Relaxed structures: InAl7P4As4

One point defect at a time was put into InAl7P4As4: P vacancy (site 4 of 4); As-on-P antisite (site 4 of 4); Al interstitial. The perfect cell has 32 atoms. Its lattice was held, and the atoms relaxed.

InAl7P4As4 (Pm), relaxed in r2SCAN:
{"group": "Pm", "cell": {"a": 6.878, "b": 3.972, "c": 13.063, "beta": 90.0}, "sites": [["Al", "1a", 0.3402, 0, 0.2499], ["Al", "1a", 0.6628, 0, 0.0037], ["Al", "1a", 0.6688, 0, 0.5034], ["Al", "1b", 0.1645, 0.5, 0.5004], ["Al", "1b", 0.1704, 0.5, 0.0008], ["Al", "1b", 0.8264, 0.5, 0.2473], ["Al", "1b", 0.8332, 0.5, 0.7466], ["As", "1a", 0.3355, 0, 0.4387], ["As", "1b", 0.1664, 0.5, 0.1885], ["As", "1b", 0.8311, 0.5, 0.4357], ["As", "1b", 0.8324, 0.5, 0.9365], ["In", "1a", 0.3342, 0, 0.7515], ["P", "1a", 0.3341, 0, 0.9467], ["P", "1a", 0.6667, 0, 0.1872], ["P", "1a", 0.6813, 0, 0.6854], ["P", "1b", 0.1521, 0.5, 0.6818]]}

InAl7P4As4 (Pm), relaxed in PBEsol:
{"group": "Pm", "cell": {"a": 6.866, "b": 3.968, "c": 13.033, "beta": 90.01}, "sites": [["Al", "1a", 0.3405, 0, 0.2497], ["Al", "1a", 0.6626, 0, 0.0037], ["Al", "1a", 0.6688, 0, 0.5037], ["Al", "1b", 0.1646, 0.5, 0.5005], ["Al", "1b", 0.1706, 0.5, 0.0003], ["Al", "1b", 0.826, 0.5, 0.2471], ["Al", "1b", 0.8331, 0.5, 0.7466], ["As", "1a", 0.3355, 0, 0.4387], ["As", "1b", 0.1664, 0.5, 0.1884], ["As", "1b", 0.8309, 0.5, 0.4357], ["As", "1b", 0.8322, 0.5, 0.9365], ["In", "1a", 0.3342, 0, 0.7516], ["P", "1a", 0.334, 0, 0.9464], ["P", "1a", 0.6669, 0, 0.1872], ["P", "1a", 0.6809, 0, 0.6858], ["P", "1b", 0.1527, 0.5, 0.6822]]}

A neutral P vacancy (site 4 of 4) in InAl7P4As4 (Pm), 32-atom cell, spin-polarized, relaxed in r2SCAN:
31
Lattice="-6.8781 3.9716 0.0001 6.8781 3.9716 -0.0001 0.0001 3.9716 -13.0627" pbc="T T T"
Al -2.324 7.943 -13.015
Al 4.814 7.943 -12.97
As 1.181 5.986 -10.717
As 1.181 9.901 -10.717
P -2.277 7.943 -10.63
P 4.621 7.943 -10.608
Al -4.541 7.943 -9.864
Al -1.146 5.981 -9.833
Al 2.348 7.943 -9.796
Al -1.146 9.905 -9.833
As 2.28 3.972 -7.389
As 5.716 5.93 -7.352
As -1.162 5.985 -7.352
As 2.28 7.943 -7.315
Al -2.281 3.972 -6.514
Al 1.132 5.925 -6.466
Al -5.746 5.989 -6.466
Al -2.351 7.943 -6.421
P 1.056 2.091 -4.082
P -2.218 3.972 -4.14
P 1.056 5.852 -4.082
P 4.486 3.972 -4.008
Al -1.183 1.95 -3.393
Al -1.183 5.994 -3.393
In -4.634 3.972 -3.35
In 2.174 3.972 -2.555
As -1.154 2.016 -0.894
As -1.154 5.927 -0.894
P -4.545 3.972 -0.784
Al 1.212 1.978 -0.151
Al 1.212 5.965 -0.151

A neutral P vacancy (site 4 of 4) in InAl7P4As4 (Pm), 32-atom cell, spin-polarized, relaxed in PBEsol:
31
Lattice="-6.8659 3.9678 0.0004 6.8659 3.9678 -0.0004 0.0007 3.9678 -13.0328" pbc="T T T"
Al -2.324 7.936 -12.987
Al 4.784 7.936 -12.946
As 1.184 5.986 -10.707
As 1.184 9.885 -10.707
P -2.27 7.936 -10.605
P 4.615 7.936 -10.579
Al -4.534 7.936 -9.859
Al -1.139 5.976 -9.815
Al 2.347 7.936 -9.765
Al -1.139 9.895 -9.815
As 2.272 3.968 -7.384
As 5.707 5.919 -7.33
As -1.159 5.985 -7.33
As 2.272 7.936 -7.287
Al -2.275 3.968 -6.499
Al 1.133 5.915 -6.441
Al -5.733 5.988 -6.441
Al -2.356 7.936 -6.397
P 1.065 2.101 -4.055
P -2.217 3.968 -4.128
P 1.065 5.835 -4.055
P 4.458 3.968 -3.985
Al -1.184 1.947 -3.389
Al -1.184 5.989 -3.389
In -4.626 3.968 -3.341
In 2.173 3.968 -2.525
As -1.153 2.017 -0.896
As -1.153 5.919 -0.896
P -4.543 3.968 -0.786
Al 1.223 2.002 -0.175
Al 1.223 5.934 -0.175

A neutral As-on-P antisite (site 4 of 4) in InAl7P4As4 (Pm), 32-atom cell, relaxed in r2SCAN:
32
Lattice="-6.8781 3.9716 0.0001 6.8781 3.9716 -0.0001 0.0001 3.9716 -13.0627" pbc="T T T"
Al 1.149 5.918 -13.035
Al -2.318 7.943 -13.005
Al 4.605 7.943 -12.999
Al 1.149 9.968 -13.035
As 1.141 5.951 -10.587
P -2.293 7.943 -10.611
P 4.594 7.943 -10.608
As 1.141 9.935 -10.587
Al -1.195 5.958 -9.823
Al -4.537 7.943 -9.784
Al 2.342 7.943 -9.809
Al -1.195 9.929 -9.823
As -1.165 5.956 -7.369
As 5.713 5.959 -7.369
As 2.309 3.972 -7.323
As 2.311 7.943 -7.343
Al -2.28 3.972 -6.485
Al -5.748 5.951 -6.535
Al 1.13 5.964 -6.535
Al -2.273 7.943 -6.49
P 1.041 1.975 -4.172
P 1.041 5.968 -4.172
P -2.194 3.972 -4.107
P 4.696 3.972 -4.119
Al -1.146 1.985 -3.313
In 2.298 3.972 -3.306
Al -1.146 5.958 -3.313
In -4.581 3.972 -3.244
As -1.154 1.989 -0.832
As -1.154 5.954 -0.832
P -4.578 3.972 -0.696
As 2.297 3.972 -0.704

A neutral As-on-P antisite (site 4 of 4) in InAl7P4As4 (Pm), 32-atom cell, relaxed in PBEsol:
32
Lattice="-6.8659 3.9678 0.0004 6.8659 3.9678 -0.0004 0.0007 3.9678 -13.0328" pbc="T T T"
Al 1.147 5.91 -13.009
Al -2.315 7.936 -12.975
Al 4.599 7.936 -12.969
Al 1.147 9.961 -13.009
As 1.14 5.944 -10.562
P -2.287 7.936 -10.586
P 4.589 7.936 -10.585
As 1.14 9.927 -10.562
Al -1.195 5.952 -9.803
Al -4.525 7.936 -9.761
Al 2.341 7.936 -9.792
Al -1.195 9.919 -9.803
As -1.164 5.95 -7.351
As 5.702 5.954 -7.352
As 2.306 3.968 -7.304
As 2.308 7.936 -7.33
Al -2.276 3.968 -6.465
Al -5.737 5.944 -6.52
Al 1.129 5.959 -6.52
Al -2.268 7.936 -6.47
P 1.044 1.973 -4.158
P 1.044 5.963 -4.158
P -2.192 3.968 -4.092
P 4.686 3.968 -4.104
Al -1.145 1.983 -3.306
In 2.293 3.968 -3.301
Al -1.145 5.952 -3.306
In -4.573 3.968 -3.236
As -1.154 1.988 -0.831
As -1.154 5.947 -0.831
P -4.569 3.968 -0.698
As 2.291 3.968 -0.704

A neutral Al interstitial in InAl7P4As4 (Pm), 32-atom cell, relaxed in r2SCAN:
33
Lattice="-6.8781 3.9716 0.0001 6.8781 3.9716 -0.0001 0.0001 3.9716 -13.0627" pbc="T T T"
Al 4.54 7.943 -13.055
Al -2.319 7.943 -13.046
P -2.258 7.943 -10.666
P 4.578 7.943 -10.665
As 1.17 5.962 -10.618
As 1.17 9.924 -10.618
Al -1.194 5.952 -9.894
Al -4.474 7.943 -9.862
Al -1.194 9.934 -9.894
Al 2.36 7.943 -9.845
Al 0.024 3.972 -8.388
As 5.664 5.907 -7.368
As -1.214 6.007 -7.368
As 2.304 7.943 -7.377
As 2.363 3.972 -7.325
Al -2.328 3.972 -6.457
Al -5.743 5.916 -6.509
Al 1.135 5.999 -6.509
Al -2.275 7.943 -6.318
P 1.031 1.979 -4.171
P 1.031 5.965 -4.171
P -2.197 3.972 -4.107
P 4.679 3.972 -4.01
Al -1.145 1.997 -3.298
In -4.587 3.972 -3.25
In 2.264 3.972 -3.251
Al -1.145 5.946 -3.298
As -1.146 1.987 -0.831
As -1.146 5.956 -0.831
P -4.581 3.972 -0.707
P 2.284 3.972 -0.714
Al 1.181 1.989 -0.011
Al 1.181 5.954 -0.011

A neutral Al interstitial in InAl7P4As4 (Pm), 32-atom cell, relaxed in PBEsol:
33
Lattice="-6.8659 3.9678 0.0004 6.8659 3.9678 -0.0004 0.0007 3.9678 -13.0328" pbc="T T T"
Al 1.177 5.951 -13.028
Al 4.526 7.936 -13.013
Al 1.177 9.92 -13.028
P -2.249 7.936 -10.681
As 1.168 5.947 -10.568
P 4.583 7.936 -10.624
As 1.168 9.924 -10.568
Al -1.212 5.972 -9.882
Al -1.212 9.899 -9.882
Al -4.427 7.936 -9.838
Al 2.367 7.936 -9.808
Al 0.029 3.968 -8.452
As 5.655 5.903 -7.362
As -1.211 6 -7.361
As 2.362 3.968 -7.313
As 2.305 7.936 -7.35
Al -5.735 5.916 -6.498
Al 1.131 5.987 -6.499
Al -2.309 3.968 -6.441
Al -2.264 7.936 -6.3
P 1.034 1.979 -4.157
P 1.034 5.957 -4.157
P -2.194 3.968 -4.089
P 4.663 3.968 -3.988
Al -1.142 1.994 -3.289
Al -1.142 5.941 -3.289
In -4.582 3.968 -3.245
In 2.254 3.968 -3.228
As -1.146 1.978 -0.825
As -1.146 5.957 -0.825
P -4.586 3.968 -0.709
P 2.271 3.968 -0.696
Al -2.324 3.968 -0.019
